Relaxed structures: Sr2TiO4

Shear strain was applied to Sr2TiO4 between [100] and [001]. The strain is the decrease of the right angle between them, in hundredths of a radian. Only the atoms relaxed in the strained cells.

Sr2TiO4 (I4/mmm), relaxed in mBEEF (VASP):
{"group": "I4/mmm", "cell": {"a": 3.905, "c": 12.639}, "sites": [["O", "4c", 0, 0.5, 0], ["O", "4e", 0, 0, 0.1572], ["Sr", "4e", 0, 0, 0.3548], ["Ti", "2a", 0, 0, 0]]}

Sr2TiO4 (I4/mmm), +1.5% shear strain between [100] and [001], relaxed in r2SCAN (our DFT code):
{"group": "C2/m", "cell": {"a": 13.117, "b": 3.889, "c": 3.889, "beta": 106.38}, "sites": [["O", "2b", 0, 0.5, 0], ["O", "2c", 0, 0, 0.5], ["O", "4i", 0.1579, 0, 0.1531], ["Sr", "4i", 0.1453, 0.5, 0.6434], ["Ti", "2a", 0, 0, 0]]}

Sr2TiO4 (I4/mmm), +1.5% shear strain between [100] and [001], relaxed in PBEsol (our DFT code):
{"group": "C2/m", "cell": {"a": 13.021, "b": 3.871, "c": 3.872, "beta": 106.44}, "sites": [["O", "2b", 0, 0.5, 0], ["O", "2c", 0, 0, 0.5], ["O", "4i", 0.1586, 0, 0.1538], ["Sr", "4i", 0.1452, 0.5, 0.6434], ["Ti", "2a", 0, 0, 0]]}

Sr2TiO4 (I4/mmm), +1.5% shear strain between [100] and [001], relaxed in r2SCAN+rVV10 (our DFT code):
{"group": "C2/m", "cell": {"a": 13.081, "b": 3.876, "c": 3.876, "beta": 106.37}, "sites": [["O", "2b", 0, 0.5, 0], ["O", "2c", 0, 0, 0.5], ["O", "4i", 0.1582, 0, 0.1534], ["Sr", "4i", 0.1454, 0.5, 0.6434], ["Ti", "2a", 0, 0, 0]]}

Sr2TiO4 (I4/mmm), +1.5% shear strain between [100] and [001], relaxed in mBEEF (VASP):
{"group": "C2/m", "cell": {"a": 13.173, "b": 3.905, "c": 3.905, "beta": 106.38}, "sites": [["O", "2b", 0, 0.5, 0], ["O", "2c", 0, 0, 0.5], ["O", "4i", 0.1572, 0, 0.1524], ["Sr", "4i", 0.1452, 0.5, 0.6437], ["Ti", "2a", 0, 0, 0]]}

Sr2TiO4 (I4/mmm), +3% shear strain between [100] and [001], relaxed in r2SCAN (our DFT code):
{"group": "C2/m", "cell": {"a": 13.062, "b": 3.889, "c": 3.889, "beta": 105.6}, "sites": [["O", "2b", 0, 0.5, 0], ["O", "2c", 0, 0, 0.5], ["O", "4i", 0.1579, 0, 0.1483], ["Sr", "4i", 0.1453, 0.5, 0.6415], ["Ti", "2a", 0, 0, 0]]}

Sr2TiO4 (I4/mmm), +3% shear strain between [100] and [001], relaxed in PBEsol (our DFT code):
{"group": "C2/m", "cell": {"a": 12.967, "b": 3.871, "c": 3.872, "beta": 105.65}, "sites": [["O", "2b", 0, 0.5, 0], ["O", "2c", 0, 0, 0.5], ["O", "4i", 0.1586, 0, 0.149], ["Sr", "4i", 0.1452, 0.5, 0.6417], ["Ti", "2a", 0, 0, 0]]}

Sr2TiO4 (I4/mmm), +3% shear strain between [100] and [001], relaxed in r2SCAN+rVV10 (our DFT code):
{"group": "C2/m", "cell": {"a": 13.026, "b": 3.876, "c": 3.876, "beta": 105.59}, "sites": [["O", "2b", 0, 0.5, 0], ["O", "2c", 0, 0, 0.5], ["O", "4i", 0.1582, 0, 0.1486], ["Sr", "4i", 0.1455, 0.5, 0.6413], ["Ti", "2a", 0, 0, 0]]}

Sr2TiO4 (I4/mmm), +3% shear strain between [100] and [001], relaxed in mBEEF (VASP):
{"group": "C2/m", "cell": {"a": 13.118, "b": 3.905, "c": 3.906, "beta": 105.6}, "sites": [["O", "2b", 0, 0.5, 0], ["O", "2c", 0, 0, 0.5], ["O", "4i", 0.1572, 0, 0.1476], ["Sr", "4i", 0.1453, 0.5, 0.6421], ["Ti", "2a", 0, 0, 0]]}

Sr2TiO4 (I4/mmm), +4.5% shear strain between [100] and [001], relaxed in r2SCAN (our DFT code):
{"group": "C2/m", "cell": {"a": 13.007, "b": 3.889, "c": 3.89, "beta": 104.8}, "sites": [["O", "2b", 0, 0.5, 0], ["O", "2c", 0, 0, 0.5], ["O", "4i", 0.1579, 0, 0.1434], ["Sr", "4i", 0.1454, 0.5, 0.6397], ["Ti", "2a", 0, 0, 0]]}

Sr2TiO4 (I4/mmm), +4.5% shear strain between [100] and [001], relaxed in PBEsol (our DFT code):
{"group": "C2/m", "cell": {"a": 12.912, "b": 3.871, "c": 3.872, "beta": 104.86}, "sites": [["O", "2b", 0, 0.5, 0], ["O", "2c", 0, 0, 0.5], ["O", "4i", 0.1587, 0, 0.1441], ["Sr", "4i", 0.1453, 0.5, 0.6401], ["Ti", "2a", 0, 0, 0]]}

Sr2TiO4 (I4/mmm), +4.5% shear strain between [100] and [001], relaxed in r2SCAN+rVV10 (our DFT code):
{"group": "C2/m", "cell": {"a": 12.972, "b": 3.876, "c": 3.877, "beta": 104.79}, "sites": [["O", "2b", 0, 0.5, 0], ["O", "2c", 0, 0, 0.5], ["O", "4i", 0.1582, 0, 0.1438], ["Sr", "4i", 0.1455, 0.5, 0.6392], ["Ti", "2a", 0, 0, 0]]}

Sr2TiO4 (I4/mmm), +4.5% shear strain between [100] and [001], relaxed in mBEEF (VASP):
{"group": "C2/m", "cell": {"a": 13.063, "b": 3.905, "c": 3.906, "beta": 104.8}, "sites": [["O", "2b", 0, 0.5, 0], ["O", "2c", 0, 0, 0.5], ["O", "4i", 0.1572, 0, 0.1427], ["Sr", "4i", 0.1453, 0.5, 0.6406], ["Ti", "2a", 0, 0, 0]]}
